Relaxed structures: HfZrTi2O8

In HfZrTi2O8, every O atom was replaced by S or Se. Each began in the structure of HfZrTi2O8, and the atoms and the lattice relaxed within its symmetry.

HfZrTi2O8 (Pmm2), unstable to distortion according to a learned potential, relaxed in PBEsol:
{"group": "Pmm2", "cell": {"a": 3.455, "b": 3.494, "c": 10.29}, "sites": [["Hf", "1d", 0.5, 0.5, 0.2551], ["O", "1b", 0, 0.5, 0.1552], ["O", "1b", 0, 0.5, 0.4183], ["O", "1b", 0, 0.5, 0.6613], ["O", "1b", 0, 0.5, 0.8978], ["O", "1c", 0.5, 0, 0.0965], ["O", "1c", 0.5, 0, 0.3516], ["O", "1c", 0.5, 0, 0.5883], ["O", "1c", 0.5, 0, 0.8311], ["Ti", "1a", 0, 0, 0.5034], ["Ti", "1d", 0.5, 0.5, 0.7462], ["Zr", "1a", 0, 0, 0.9954]]}

HfZrTi2S8 (Pmm2), relaxed in PBEsol:
{"group": "Pmm2", "cell": {"a": 3.502, "b": 4.907, "c": 15.491}, "sites": [["Hf", "1d", 0.5, 0.5, 0.3035], ["S", "1b", 0, 0.5, 0.1987], ["S", "1b", 0, 0.5, 0.4319], ["S", "1b", 0, 0.5, 0.6942], ["S", "1b", 0, 0.5, 0.9081], ["S", "1c", 0.5, 0, 0.0537], ["S", "1c", 0.5, 0, 0.3408], ["S", "1c", 0.5, 0, 0.5551], ["S", "1c", 0.5, 0, 0.817], ["Ti", "1a", 0, 0, 0.4602], ["Ti", "1d", 0.5, 0.5, 0.7892], ["Zr", "1a", 0, 0, 0.9477]]}

HfZrTi2Se8 (Pmm2), relaxed in PBEsol:
{"group": "Pmm2", "cell": {"a": 3.614, "b": 5.2, "c": 15.819}, "sites": [["Hf", "1d", 0.5, 0.5, 0.3046], ["Se", "1b", 0, 0.5, 0.1935], ["Se", "1b", 0, 0.5, 0.4363], ["Se", "1b", 0, 0.5, 0.6895], ["Se", "1b", 0, 0.5, 0.9141], ["Se", "1c", 0.5, 0, 0.0584], ["Se", "1c", 0.5, 0, 0.3353], ["Se", "1c", 0.5, 0, 0.5602], ["Se", "1c", 0.5, 0, 0.8123], ["Ti", "1a", 0, 0, 0.4587], ["Ti", "1d", 0.5, 0.5, 0.7911], ["Zr", "1a", 0, 0, 0.946]]}
